Relaxed structures: V6WSi

In V6WSi, one V atom in 24 was replaced by Ti, Mo or Hf. All runs used one cell of 32 atoms, in which the atoms and the lattice relaxed.

V6WSi (Pm-3), relaxed in r2SCAN+SOC:
{"group": "Pm-3", "cell": {"a": 4.757}, "sites": [["Si", "1b", 0.5, 0.5, 0.5], ["V", "6g", 0, 0.2513, 0.5], ["W", "1a", 0, 0, 0]]}

V6WSi (Pm-3), relaxed in HSE12:
{"group": "Pm-3", "cell": {"a": 4.732}, "sites": [["Si", "1b", 0.5, 0.5, 0.5], ["V", "6g", 0, 0.251, 0.5], ["W", "1a", 0, 0, 0]]}

Ti substituting for V in V6WSi (Pm-3), 1 in 24, relaxed in r2SCAN:
{"group": "Imm2", "cell": {"a": 9.535, "b": 9.535, "c": 9.55}, "sites": [["Si", "4d", 0, 0.2501, 0.5007], ["Si", "4d", 0, 0.2527, 0.9985], ["Ti", "2a", 0, 0, 0.1223], ["V", "2a", 0, 0, 0.3795], ["V", "2a", 0, 0, 0.6252], ["V", "2a", 0, 0, 0.8672], ["V", "2b", 0, 0.5, 0.1254], ["V", "2b", 0, 0.5, 0.3756], ["V", "2b", 0, 0.5, 0.6238], ["V", "2b", 0, 0.5, 0.8762], ["V", "8e", 0.1244, 0.2502, 0.2512], ["V", "8e", 0.1245, 0.2507, 0.7497], ["V", "8e", 0.2484, 0.3739, 0.4998], ["V", "8e", 0.2498, 0.1253, 0.5005], ["W", "4c", 0.2489, 0.5, 0.7507], ["W", "4c", 0.2492, 0.5, 0.2499]]}

Ti substituting for V in V6WSi (Pm-3), 1 in 24, relaxed in PBEsol:
{"group": "Imm2", "cell": {"a": 9.473, "b": 9.474, "c": 9.484}, "sites": [["Si", "4d", 0, 0.2502, 0.5006], ["Si", "4d", 0, 0.2525, 0.9986], ["Ti", "2a", 0, 0, 0.1225], ["V", "2a", 0, 0, 0.3797], ["V", "2a", 0, 0, 0.6246], ["V", "2a", 0, 0, 0.8684], ["V", "2b", 0, 0.5, 0.125], ["V", "2b", 0, 0.5, 0.3759], ["V", "2b", 0, 0.5, 0.6235], ["V", "2b", 0, 0.5, 0.8764], ["V", "8e", 0.1241, 0.2504, 0.2511], ["V", "8e", 0.1242, 0.2504, 0.7497], ["V", "8e", 0.2486, 0.3737, 0.4999], ["V", "8e", 0.2498, 0.1257, 0.5005], ["W", "4c", 0.2488, 0.5, 0.7508], ["W", "4c", 0.2493, 0.5, 0.2499]]}

Ti substituting for V in V6WSi (Pm-3), 1 in 24, relaxed in r2SCAN+SOC:
{"group": "Imm2", "cell": {"a": 9.532, "b": 9.533, "c": 9.547}, "sites": [["Si", "4c", 0.2473, 0.5, 0.7514], ["Si", "4c", 0.2498, 0.5, 0.2493], ["Ti", "2a", 0, 0, 0.1276], ["V", "2a", 0, 0, 0.3828], ["V", "2a", 0, 0, 0.6249], ["V", "2a", 0, 0, 0.8706], ["V", "2b", 0, 0.5, 0.1262], ["V", "2b", 0, 0.5, 0.3744], ["V", "2b", 0, 0.5, 0.6245], ["V", "2b", 0, 0.5, 0.8738], ["V", "8e", 0.1252, 0.2499, 0.7495], ["V", "8e", 0.126, 0.2515, 0.2502], ["V", "8e", 0.2494, 0.3755, 0.0002], ["V", "8e", 0.2498, 0.3755, 0.4989], ["W", "4d", 0, 0.2508, 0.5001], ["W", "4d", 0, 0.2512, 0.9992]]}

Ti substituting for V in V6WSi (Pm-3), 1 in 24, relaxed in HSE06:
{"group": "Imm2", "cell": {"a": 9.499, "b": 9.501, "c": 9.515}, "sites": [["Si", "4d", 0, 0.2498, 0.5011], ["Si", "4d", 0, 0.2532, 0.9989], ["Ti", "2a", 0, 0, 0.1212], ["V", "2a", 0, 0, 0.3781], ["V", "2a", 0, 0, 0.6255], ["V", "2a", 0, 0, 0.8647], ["V", "2b", 0, 0.5, 0.1261], ["V", "2b", 0, 0.5, 0.3755], ["V", "2b", 0, 0.5, 0.6243], ["V", "2b", 0, 0.5, 0.8766], ["V", "8e", 0.1248, 0.2511, 0.7501], ["V", "8e", 0.125, 0.2495, 0.2516], ["V", "8e", 0.2479, 0.3741, 0.4996], ["V", "8e", 0.25, 0.1244, 0.5006], ["W", "4c", 0.2491, 0.5, 0.7502], ["W", "4c", 0.2491, 0.5, 0.2499]]}

Ti substituting for V in V6WSi (Pm-3), 1 in 24, relaxed in HSE12:
{"group": "Imm2", "cell": {"a": 9.489, "b": 9.489, "c": 9.496}, "sites": [["Si", "4d", 0, 0.2496, 0.5013], ["Si", "4d", 0, 0.2534, 0.9992], ["Ti", "2a", 0, 0, 0.1207], ["V", "2a", 0, 0, 0.3774], ["V", "2a", 0, 0, 0.6251], ["V", "2a", 0, 0, 0.8644], ["V", "2b", 0, 0.5, 0.1258], ["V", "2b", 0, 0.5, 0.3759], ["V", "2b", 0, 0.5, 0.6244], ["V", "2b", 0, 0.5, 0.8767], ["V", "8e", 0.1246, 0.251, 0.7504], ["V", "8e", 0.125, 0.2495, 0.252], ["V", "8e", 0.2476, 0.3737, 0.4995], ["V", "8e", 0.2499, 0.3756, 0.0004], ["W", "4c", 0.2491, 0.5, 0.2498], ["W", "4c", 0.2492, 0.5, 0.7498]]}

Mo substituting for V in V6WSi (Pm-3), 1 in 24, relaxed in r2SCAN:
{"group": "Imm2", "cell": {"a": 9.521, "b": 9.544, "c": 9.54}, "sites": [["Mo", "2a", 0, 0, 0.1247], ["Si", "4c", 0.2481, 0.5, 0.751], ["Si", "4c", 0.2498, 0.5, 0.2504], ["V", "2a", 0, 0, 0.3759], ["V", "2a", 0, 0, 0.6255], ["V", "2a", 0, 0, 0.8709], ["V", "2b", 0, 0.5, 0.1265], ["V", "2b", 0, 0.5, 0.3745], ["V", "2b", 0, 0.5, 0.6254], ["V", "2b", 0, 0.5, 0.8749], ["V", "8e", 0.1256, 0.2511, 0.2502], ["V", "8e", 0.1259, 0.2496, 0.7499], ["V", "8e", 0.2492, 0.3754, 0.5002], ["V", "8e", 0.2499, 0.1245, 0.5004], ["W", "4d", 0, 0.2502, 0.4999], ["W", "4d", 0, 0.2528, 0.9982]]}

Mo substituting for V in V6WSi (Pm-3), 1 in 24, relaxed in PBEsol:
{"group": "Imm2", "cell": {"a": 9.461, "b": 9.481, "c": 9.482}, "sites": [["Mo", "2a", 0, 0, 0.125], ["Si", "4c", 0.2482, 0.5, 0.751], ["Si", "4c", 0.2497, 0.5, 0.2503], ["V", "2a", 0, 0, 0.3765], ["V", "2a", 0, 0, 0.6257], ["V", "2a", 0, 0, 0.8701], ["V", "2b", 0, 0.5, 0.1268], ["V", "2b", 0, 0.5, 0.3743], ["V", "2b", 0, 0.5, 0.6255], ["V", "2b", 0, 0.5, 0.8745], ["V", "8e", 0.1259, 0.251, 0.2504], ["V", "8e", 0.1262, 0.2498, 0.7498], ["V", "8e", 0.2494, 0.3756, 0.5001], ["V", "8e", 0.2499, 0.3758, 0.0004], ["W", "4d", 0, 0.2503, 0.5001], ["W", "4d", 0, 0.2527, 0.9982]]}

Mo substituting for V in V6WSi (Pm-3), 1 in 24, relaxed in r2SCAN+SOC:
{"group": "Imm2", "cell": {"a": 9.519, "b": 9.541, "c": 9.539}, "sites": [["Mo", "2a", 0, 0, 0.1246], ["Si", "4c", 0.2482, 0.5, 0.751], ["Si", "4c", 0.2498, 0.5, 0.2504], ["V", "2a", 0, 0, 0.376], ["V", "2a", 0, 0, 0.6256], ["V", "2a", 0, 0, 0.871], ["V", "2b", 0, 0.5, 0.1265], ["V", "2b", 0, 0.5, 0.3745], ["V", "2b", 0, 0.5, 0.6254], ["V", "2b", 0, 0.5, 0.8748], ["V", "8e", 0.1256, 0.2511, 0.2502], ["V", "8e", 0.1258, 0.2497, 0.7499], ["V", "8e", 0.2491, 0.3753, 0.5003], ["V", "8e", 0.2499, 0.1245, 0.5003], ["W", "4d", 0, 0.2502, 0.4999], ["W", "4d", 0, 0.2528, 0.9982]]}

Mo substituting for V in V6WSi (Pm-3), 1 in 24, relaxed in HSE06:
{"group": "Imm2", "cell": {"a": 9.475, "b": 9.507, "c": 9.504}, "sites": [["Mo", "2a", 0, 0, 0.124], ["Si", "4c", 0.2484, 0.5, 0.7514], ["Si", "4c", 0.2498, 0.5, 0.2506], ["V", "2a", 0, 0, 0.3762], ["V", "2a", 0, 0, 0.6256], ["V", "2a", 0, 0, 0.8716], ["V", "2b", 0, 0.5, 0.1261], ["V", "2b", 0, 0.5, 0.3742], ["V", "2b", 0, 0.5, 0.6255], ["V", "2b", 0, 0.5, 0.8753], ["V", "8e", 0.1249, 0.2511, 0.2497], ["V", "8e", 0.1257, 0.2494, 0.7499], ["V", "8e", 0.2486, 0.3751, 0.5007], ["V", "8e", 0.2496, 0.125, 0.5006], ["W", "4d", 0, 0.2503, 0.4995], ["W", "4d", 0, 0.253, 0.9975]]}

Mo substituting for V in V6WSi (Pm-3), 1 in 24, relaxed in HSE12:
{"group": "Imm2", "cell": {"a": 9.452, "b": 9.5, "c": 9.49}, "sites": [["Mo", "2a", 0, 0, 0.1232], ["Si", "4c", 0.2484, 0.5, 0.7517], ["Si", "4c", 0.2499, 0.5, 0.2508], ["V", "2a", 0, 0, 0.3755], ["V", "2a", 0, 0, 0.6261], ["V", "2a", 0, 0, 0.8724], ["V", "2b", 0, 0.5, 0.1258], ["V", "2b", 0, 0.5, 0.3736], ["V", "2b", 0, 0.5, 0.626], ["V", "2b", 0, 0.5, 0.8758], ["V", "8e", 0.1248, 0.2512, 0.2491], ["V", "8e", 0.1257, 0.2492, 0.7501], ["V", "8e", 0.2477, 0.3753, 0.5011], ["V", "8e", 0.2489, 0.1248, 0.5009], ["W", "4d", 0, 0.2503, 0.4992], ["W", "4d", 0, 0.2531, 0.997]]}

Hf substituting for V in V6WSi (Pm-3), 1 in 24, relaxed in r2SCAN:
{"group": "Imm2", "cell": {"a": 9.572, "b": 9.573, "c": 9.587}, "sites": [["Hf", "2a", 0, 0, 0.1293], ["Si", "4c", 0.2425, 0.5, 0.7532], ["Si", "4c", 0.2498, 0.5, 0.2491], ["V", "2a", 0, 0, 0.3905], ["V", "2a", 0, 0, 0.6247], ["V", "2a", 0, 0, 0.8655], ["V", "2b", 0, 0.5, 0.1275], ["V", "2b", 0, 0.5, 0.374], ["V", "2b", 0, 0.5, 0.6232], ["V", "2b", 0, 0.5, 0.8743], ["V", "8e", 0.1247, 0.2492, 0.7489], ["V", "8e", 0.1269, 0.2542, 0.2505], ["V", "8e", 0.2484, 0.3751, 0.4979], ["V", "8e", 0.2492, 0.3753, 0.0006], ["W", "4d", 0, 0.2513, 0.4999], ["W", "4d", 0, 0.2544, 0.9977]]}

Hf substituting for V in V6WSi (Pm-3), 1 in 24, relaxed in PBEsol:
{"group": "Imm2", "cell": {"a": 9.51, "b": 9.51, "c": 9.523}, "sites": [["Hf", "2a", 0, 0, 0.1213], ["Si", "4d", 0, 0.2504, 0.5007], ["Si", "4d", 0, 0.2571, 0.9967], ["V", "2a", 0, 0, 0.3853], ["V", "2a", 0, 0, 0.6249], ["V", "2a", 0, 0, 0.8606], ["V", "2b", 0, 0.5, 0.1263], ["V", "2b", 0, 0.5, 0.3764], ["V", "2b", 0, 0.5, 0.6223], ["V", "2b", 0, 0.5, 0.8758], ["V", "8e", 0.1244, 0.2505, 0.7494], ["V", "8e", 0.1246, 0.2519, 0.2519], ["V", "8e", 0.2463, 0.3729, 0.4995], ["V", "8e", 0.2494, 0.1253, 0.501], ["W", "4c", 0.2454, 0.5, 0.7525], ["W", "4c", 0.2487, 0.5, 0.25]]}

Hf substituting for V in V6WSi (Pm-3), 1 in 24, relaxed in r2SCAN+SOC:
{"group": "Imm2", "cell": {"a": 9.568, "b": 9.572, "c": 9.583}, "sites": [["Hf", "2a", 0, 0, 0.1293], ["Si", "4c", 0.2426, 0.5, 0.7531], ["Si", "4c", 0.2498, 0.5, 0.2491], ["V", "2a", 0, 0, 0.3906], ["V", "2a", 0, 0, 0.6248], ["V", "2a", 0, 0, 0.8657], ["V", "2b", 0, 0.5, 0.1273], ["V", "2b", 0, 0.5, 0.374], ["V", "2b", 0, 0.5, 0.6232], ["V", "2b", 0, 0.5, 0.8742], ["V", "8e", 0.1248, 0.2492, 0.7489], ["V", "8e", 0.1267, 0.2541, 0.2504], ["V", "8e", 0.2485, 0.3751, 0.4979], ["V", "8e", 0.2493, 0.3753, 0.0006], ["W", "4d", 0, 0.2514, 0.4999], ["W", "4d", 0, 0.2545, 0.9976]]}

Hf substituting for V in V6WSi (Pm-3), 1 in 24, relaxed in HSE06:
{"group": "Imm2", "cell": {"a": 9.537, "b": 9.54, "c": 9.557}, "sites": [["Hf", "2a", 0, 0, 0.1312], ["Si", "4c", 0.2413, 0.5, 0.7529], ["Si", "4c", 0.2494, 0, 0.7486], ["V", "2a", 0, 0, 0.3943], ["V", "2a", 0, 0, 0.6252], ["V", "2a", 0, 0, 0.8678], ["V", "2b", 0, 0.5, 0.1276], ["V", "2b", 0, 0.5, 0.3737], ["V", "2b", 0, 0.5, 0.6221], ["V", "2b", 0, 0.5, 0.8734], ["V", "8e", 0.1235, 0.249, 0.7488], ["V", "8e", 0.1269, 0.2557, 0.2504], ["V", "8e", 0.2487, 0.3751, 0.0002], ["V", "8e", 0.2492, 0.3745, 0.4973], ["W", "4d", 0, 0.2514, 0.4994], ["W", "4d", 0, 0.2546, 0.9979]]}
